Relaxed structures: BaTiO3

A uniaxial stress strained BaTiO3 along [110]. Positive strain is tensile. The atoms and the rest of the lattice relaxed, so that the only stress is the imposed one.

BaTiO3 (Pm-3m), +0.5% uniaxial strain along [110], relaxed in PBEsol (GPAW):
{"group": "Cmmm", "cell": {"a": 5.627, "b": 5.66, "c": 3.976}, "sites": [["Ba", "2c", 0, 0.5, 0.5], ["O", "2d", 0, 0, 0.5], ["O", "4e", 0.25, 0.25, 0], ["Ti", "2a", 0, 0, 0]]}

BaTiO3 (Pm-3m), +1% uniaxial strain along [110], relaxed in PBEsol (GPAW):
{"group": "Cmmm", "cell": {"a": 5.622, "b": 5.688, "c": 3.971}, "sites": [["Ba", "2c", 0, 0.5, 0.5], ["O", "2d", 0, 0, 0.5], ["O", "4e", 0.25, 0.25, 0], ["Ti", "2a", 0, 0, 0]]}

BaTiO3 (Pm-3m), +1.5% uniaxial strain along [110], relaxed in PBEsol (GPAW):
{"group": "Cmmm", "cell": {"a": 5.618, "b": 5.716, "c": 3.965}, "sites": [["Ba", "2c", 0, 0.5, 0.5], ["O", "2d", 0, 0, 0.5], ["O", "4e", 0.25, 0.25, 0], ["Ti", "2a", 0, 0, 0]]}

BaTiO3 (Pm-3m), +1.5% uniaxial strain along [110], other dimensions held, relaxed in PBEsol (GPAW):
{"group": "Cmmm", "cell": {"a": 5.631, "b": 5.716, "c": 3.982}, "sites": [["Ba", "2c", 0, 0.5, 0.5], ["O", "2d", 0, 0, 0.5], ["O", "4e", 0.25, 0.25, 0], ["Ti", "2a", 0, 0, 0]]}
